Relaxed structures: Pd4Ag

In Pd4Ag, one Pd atom in 28 (next to 4 Ag and 8 Pd) was replaced by Li, Cu or In. All runs used one cell of 35 atoms, in which the atoms and the lattice relaxed.

Pd4Ag (C2/m), relaxed in r2SCAN:
{"group": "C2/m", "cell": {"a": 4.837, "b": 13.949, "c": 2.778, "beta": 125.02}, "sites": [["Ag", "2a", 0, 0, 0], ["Pd", "4g", 0, 0.2013, 0], ["Pd", "4g", 0, 0.398, 0]]}

Pd4Ag (started in C2/m), relaxed in PBEsol (doubtful: it relaxed to a cell whose proportions differ from the given one's by over 8%):
{"group": "Immm", "cell": {"a": 2.757, "b": 3.913, "c": 13.84}, "sites": [["Ag", "2a", 0, 0, 0], ["Pd", "4i", 0, 0, 0.2012], ["Pd", "4i", 0, 0, 0.398]]}

Li substituting for Pd (next to 4 Ag and 8 Pd) in Pd4Ag (C2/m), 1 in 28, relaxed in r2SCAN:
35
Lattice="-4.1701 -1.971 -6.9807 -4.1701 -1.971 6.9807 -2.7778 7.879 0" pbc="T T T"
Pd -5.566 3.939 -5.569
Pd -5.56 -0.001 -5.543
Pd -4.168 -1.968 -4.178
Pd -6.951 1.966 -4.178
Pd -4.172 1.964 -4.177
Pd -5.56 -0.001 -2.791
Pd -2.764 0.023 -2.792
Pd -8.344 3.941 -2.816
Pd -5.553 3.935 -2.816
Pd -6.959 -1.967 -1.443
Pd -6.975 1.963 -1.426
Pd -4.16 1.964 -1.443
Pd -6.922 5.913 -1.426
Pd -4.155 5.911 -1.413
Ag -8.351 -0.029 -0.008
Ag -5.56 -0.001 0.004
Ag -2.768 0.026 -0.008
Ag -5.556 3.924 0
Ag -2.77 3.902 -0.01
Ag -8.341 3.952 0
Pd -6.945 -1.962 1.431
Pd -6.965 1.966 1.434
Pd -4.174 1.959 1.431
Pd -6.932 5.91 1.434
Pd -4.161 5.909 1.412
Pd -5.56 -0.001 2.832
Pd -2.777 0.004 2.804
Pd -5.557 3.921 2.822
Pd -8.34 3.956 2.822
Pd -4.176 -1.948 4.184
Pd -6.943 1.945 4.184
Pd -4.185 1.946 4.189
Li -5.56 -0.001 5.499
Pd -5.572 3.937 5.568
Ag -4.178 -1.934 6.97

Li substituting for Pd (next to 4 Ag and 8 Pd) in Pd4Ag (C2/m), 1 in 28, relaxed in PBEsol (doubtful: it relaxed to a cell whose proportions differ from the given one's by over 8%):
35
Lattice="-4.136 -1.9485 -6.9219 -4.136 -1.9485 6.9219 -2.7576 7.7948 0" pbc="T T T"
Pd -5.515 0 -5.493
Pd -5.52 3.896 -5.521
Pd -4.134 -1.948 -4.143
Pd -6.895 1.949 -4.143
Pd -4.136 1.946 -4.14
Pd -5.515 0 -2.767
Pd -2.746 0.019 -2.773
Pd -8.277 3.9 -2.79
Pd -5.51 3.895 -2.79
Pd -6.9 -1.946 -1.428
Pd -6.916 1.945 -1.412
Pd -4.129 1.946 -1.428
Pd -4.125 5.849 -1.404
Pd -6.871 5.851 -1.412
Ag -8.283 -0.026 -0.01
Ag -5.515 0 0.004
Ag -2.746 0.026 -0.01
Ag -8.275 3.908 0
Ag -5.512 3.887 0
Ag -2.749 3.864 -0.011
Pd -6.891 -1.94 1.416
Pd -6.905 1.946 1.42
Pd -4.139 1.941 1.416
Pd -6.882 5.849 1.42
Pd -4.131 5.848 1.401
Pd -5.515 0 2.808
Pd -2.757 0.003 2.782
Pd -8.274 3.912 2.793
Pd -5.513 3.883 2.793
Pd -4.143 -1.93 4.146
Pd -6.887 1.93 4.146
Pd -4.148 1.929 4.149
Li -5.515 0 5.475
Pd -5.526 3.894 5.518
Ag -4.144 -1.916 6.911

Cu substituting for Pd (next to 4 Ag and 8 Pd) in Pd4Ag (C2/m), 1 in 28, relaxed in r2SCAN:
35
Lattice="-4.1628 -1.9743 -6.9663 -4.1628 -1.9743 6.9663 -2.7741 7.895 0" pbc="T T T"
Pd -5.55 -0.001 -5.563
Pd -5.559 3.951 -5.56
Pd -4.154 -1.966 -4.167
Pd -6.946 1.965 -4.167
Pd -4.173 1.968 -4.174
Pd -5.55 -0.001 -2.802
Pd -2.755 0.025 -2.781
Pd -5.545 3.939 -2.811
Pd -8.329 3.955 -2.811
Pd -6.959 -1.968 -1.433
Pd -6.953 1.969 -1.423
Pd -4.141 1.967 -1.433
Pd -6.921 5.925 -1.423
Pd -4.152 5.911 -1.411
Ag -8.34 -0.027 -0.014
Ag -5.55 -0.001 0.002
Ag -2.761 0.025 -0.014
Ag -5.548 3.931 0.002
Ag -2.763 3.91 -0.013
Ag -8.326 3.962 0.002
Pd -6.928 -1.964 1.434
Pd -4.146 -1.967 1.427
Pd -6.954 1.966 1.427
Pd -4.172 1.963 1.434
Pd -4.153 5.917 1.407
Pd -5.55 -0.001 2.832
Pd -2.764 0.005 2.793
Pd -5.553 3.938 2.819
Pd -8.321 3.956 2.819
Pd -4.175 -1.946 4.18
Pd -6.925 1.944 4.18
Pd -4.183 1.948 4.185
Cu -5.55 -0.001 5.514
Pd -5.56 3.957 5.555
Ag -4.174 -1.937 6.953

Cu substituting for Pd (next to 4 Ag and 8 Pd) in Pd4Ag (C2/m), 1 in 28, relaxed in PBEsol (doubtful: it relaxed to a cell whose proportions differ from the given one's by over 8%):
35
Lattice="-4.1305 -1.9507 -6.9113 -4.1305 -1.9507 6.9113 -2.7543 7.8043 0" pbc="T T T"
Pd -5.507 0 -5.513
Pd -5.515 3.904 -5.514
Pd -4.123 -1.946 -4.135
Pd -6.892 1.946 -4.135
Pd -4.139 1.948 -4.139
Pd -5.507 0 -2.778
Pd -2.737 0.022 -2.763
Pd -8.265 3.909 -2.786
Pd -5.504 3.896 -2.786
Pd -6.903 -1.946 -1.419
Pd -6.897 1.948 -1.411
Pd -4.112 1.947 -1.419
Pd -4.123 5.845 -1.402
Pd -6.872 5.857 -1.411
Ag -8.275 -0.024 -0.014
Ag -5.507 0 0.002
Ag -2.74 0.025 -0.014
Ag -8.264 3.915 0.002
Ag -5.506 3.89 0.002
Ag -2.743 3.869 -0.013
Pd -6.877 -1.942 1.42
Pd -4.117 -1.944 1.415
Pd -6.898 1.945 1.415
Pd -4.138 1.943 1.42
Pd -4.124 5.851 1.397
Pd -5.507 0 2.808
Pd -2.746 0.004 2.772
Pd -8.258 3.91 2.792
Pd -5.511 3.895 2.792
Pd -4.142 -1.927 4.144
Pd -6.873 1.927 4.144
Pd -4.147 1.93 4.148
Cu -5.507 0 5.481
Pd -5.516 3.91 5.509
Ag -4.142 -1.917 6.898

In substituting for Pd (next to 4 Ag and 8 Pd) in Pd4Ag (C2/m), 1 in 28, relaxed in r2SCAN:
35
Lattice="-4.1723 -1.9914 -6.9778 -4.1723 -1.9914 6.9778 -2.7827 7.9682 0" pbc="T T T"
Ag -6.943 5.952 -6.958
Pd -5.563 0.001 -5.598
Pd -5.563 3.992 -5.543
Pd -4.178 -1.986 -4.17
Pd -6.949 1.987 -4.17
Pd -4.177 1.987 -4.169
Pd -5.563 0.001 -2.816
Pd -2.783 -0.008 -2.802
Pd -8.348 3.989 -2.811
Pd -5.562 3.981 -2.811
Pd -6.959 -1.988 -1.419
Pd -6.963 2.001 -1.429
Pd -4.168 1.99 -1.419
Pd -6.947 5.969 -1.429
Pd -4.171 5.972 -1.412
Ag -8.33 0.032 0.021
Ag -5.563 0.001 -0.017
Ag -2.796 -0.031 0.021
Ag -8.343 3.991 0.001
Ag -5.567 3.979 0.001
Ag -2.794 4.009 0.02
Pd -6.952 -1.987 1.425
Pd -6.96 2.003 1.43
Pd -4.174 1.989 1.425
Pd -6.95 5.966 1.43
Pd -4.174 5.969 1.434
Pd -5.563 0.001 2.769
Pd -2.777 0.006 2.809
Pd -8.352 3.994 2.815
Pd -5.558 3.975 2.815
Pd -6.961 2.001 4.173
Pd -4.172 2.001 4.176
Pd -6.949 5.968 4.173
In -5.563 0.001 5.496
Pd -5.566 3.989 5.565

In substituting for Pd (next to 4 Ag and 8 Pd) in Pd4Ag (C2/m), 1 in 28, relaxed in PBEsol (doubtful: it relaxed to a cell whose proportions differ from the given one's by over 8%):
35
Lattice="-4.1406 -1.9671 -6.9286 -4.1406 -1.9671 6.9286 -2.7614 7.8702 0" pbc="T T T"
Ag -6.891 5.879 -6.91
Pd -5.521 0.001 -5.536
Pd -5.518 3.941 -5.504
Pd -4.148 -1.967 -4.141
Pd -6.895 1.968 -4.141
Pd -4.142 1.966 -4.139
Pd -5.521 0.001 -2.789
Pd -2.767 -0.011 -2.788
Pd -8.284 3.936 -2.79
Pd -5.52 3.936 -2.79
Pd -6.899 -1.967 -1.412
Pd -6.908 1.975 -1.417
Pd -4.143 1.968 -1.412
Pd -6.895 5.896 -1.417
Pd -4.141 5.901 -1.406
Ag -8.267 0.028 0.019
Ag -5.521 0.001 -0.013
Ag -2.775 -0.027 0.019
Ag -8.28 3.938 0
Ag -5.524 3.933 0
Ag -2.772 3.96 0.019
Pd -6.901 -1.965 1.412
Pd -6.903 1.979 1.418
Pd -4.141 1.966 1.412
Pd -6.9 5.893 1.418
Pd -4.145 5.898 1.424
Pd -5.521 0.001 2.752
Pd -2.759 0.003 2.789
Pd -8.289 3.944 2.789
Pd -5.515 3.927 2.789
Pd -6.908 1.981 4.139
Pd -4.135 1.979 4.14
Pd -6.895 5.89 4.139
In -5.521 0.001 5.477
Pd -5.522 3.937 5.522
